Crystal record: Be3CdSeTe3 (R3m)

This crystal was modelled from Hg3ZnSeTe3 (R3m; itself made from HgTe by substitution) by replacing Hg by Be, then replacing Zn by Cd.

r2SCAN: meta-GGA DFT (our DFT code), gave the structure
HSE06: hybrid DFT (our DFT code), at the r2SCAN geometry
PBEsol: plane-wave DFT (our DFT code), relaxed for itself
SevenNet-l3i5: machine-learned potential, relaxed for itself

Computing times, on virtual CPUs of a shared Intel Xeon server
Method | k-points | One run
r2SCAN (our DFT code) | 8×8×8 | 3.5 min on 2 CPUs
PBEsol (our DFT code) | 8×8×8 | 4.1 min on 1 CPU
r2SCAN+rVV10 (our DFT code) | 8×8×8 | 3.7 min on 2 CPUs
TM (VASP) | 8×8×8 | not given
DD-RSH-CAM (VASP) | 4×4×4 | not given
HSE06 (our DFT code) | 4×4×4 | 4.5 min on 2 CPUs
SevenNet-l3i5 | n/a | 1.1 s on 1 CPU
One run is the wall time to compute the 8-atom cell from scratch, at fixed geometry with those k-points, plus any analysis of its bands, orbitals and charges, which differs between methods. One run of DD-RSH-CAM (VASP) leaves out the run for its permittivity. Semilocal runs correct the energies, forces and stresses of HSE06 (our DFT code) for a coarse k-mesh, and a single run's time leaves them out.

Spin-orbit coupling is left out of the properties listed below, though the crystal holds Te. The HSE06 k-mesh is coarse, which can put its gap about 0.05 eV off.

The crystal is trigonal (R3m). Its primitive cell in POSCAR format:
Be3CdSeTe3
1.0
2.0255 3.5083 0
-2.0255 3.5083 0
0 -2.3389 13.5493
Cd Se Te Be
1 1 3 3
Direct
0.7479 0.7479 0.2437
0.1915 0.1915 0.5745
0.9332 0.9332 0.7997
0.4495 0.4495 0.3486
0.6796 0.6796 0.0387
0.9932 0.9932 0.9795
0.2462 0.2462 0.7385
0.5089 0.5089 0.5268

Cd has 4 Te at 2.74 to 2.78 Å.

At 0 K, r2SCAN finds no imaginary vibration at the zone centre, though SevenNet-l3i5 finds a vibration that is very soft or unstable.

Property | Method and value
Band gap (eV) | r2SCAN gives 1.38, HSE06 gives 1.73, PBEsol gives 0.84
Formation energy (eV/atom) | r2SCAN gives −0.482, PBEsol gives −0.355, SevenNet-l3i5 gives −0.403
Volume per atom (Å³) | r2SCAN gives 24.07, PBEsol gives 23.39, SevenNet-l3i5 gives 24.29
Mean static permittivity | r2SCAN gives 9.6
Bulk modulus (GPa) | PBEsol gives 55, SevenNet-l3i5 gives 44
Harmonic-mean electron mass (m_e) | PBEsol gives 0.363

In r2SCAN the valence edge is mainly Te p.